Relaxed structures: Mg2Si

A uniaxial stress strained Mg2Si along [001]. Positive strain is tensile. The atoms and the rest of the lattice relaxed, so that the only stress is the imposed one.

Mg2Si (Fm-3m), -1.5% uniaxial strain along [001], relaxed in PBE (ABINIT):
{"group": "I4/mmm", "cell": {"a": 4.511, "c": 6.268}, "sites": [["Mg", "4d", 0, 0.5, 0.25], ["Si", "2a", 0, 0, 0]]}

Mg2Si (Fm-3m), -1.5% uniaxial strain along [001], relaxed in LAK (VASP):
{"group": "I4/mmm", "cell": {"a": 4.476, "c": 6.22}, "sites": [["Mg", "4d", 0, 0.5, 0.25], ["Si", "2a", 0, 0, 0]]}

Mg2Si (Fm-3m), +1.5% uniaxial strain along [001], relaxed in PBE (ABINIT):
{"group": "I4/mmm", "cell": {"a": 4.489, "c": 6.459}, "sites": [["Mg", "4d", 0, 0.5, 0.25], ["Si", "2a", 0, 0, 0]]}

Mg2Si (Fm-3m), +1.5% uniaxial strain along [001], relaxed in LAK (VASP):
{"group": "I4/mmm", "cell": {"a": 4.455, "c": 6.409}, "sites": [["Mg", "4d", 0, 0.5, 0.25], ["Si", "2a", 0, 0, 0]]}

Mg2Si (Fm-3m), +3% uniaxial strain along [001], relaxed in PBE (ABINIT):
{"group": "I4/mmm", "cell": {"a": 4.479, "c": 6.555}, "sites": [["Mg", "4d", 0, 0.5, 0.25], ["Si", "2a", 0, 0, 0]]}

Mg2Si (Fm-3m), +3% uniaxial strain along [001], relaxed in LAK (VASP):
{"group": "I4/mmm", "cell": {"a": 4.446, "c": 6.504}, "sites": [["Mg", "4d", 0, 0.5, 0.25], ["Si", "2a", 0, 0, 0]]}

Mg2Si (Fm-3m), +3% uniaxial strain along [001], other dimensions held, relaxed in PBE (ABINIT):
{"group": "I4/mmm", "cell": {"a": 4.5, "c": 6.555}, "sites": [["Mg", "4d", 0, 0.5, 0.25], ["Si", "2a", 0, 0, 0]]}

Mg2Si (Fm-3m), +3% uniaxial strain along [001], other dimensions held, relaxed in LAK (VASP):
{"group": "I4/mmm", "cell": {"a": 4.465, "c": 6.504}, "sites": [["Mg", "4d", 0, 0.5, 0.25], ["Si", "2a", 0, 0, 0]]}
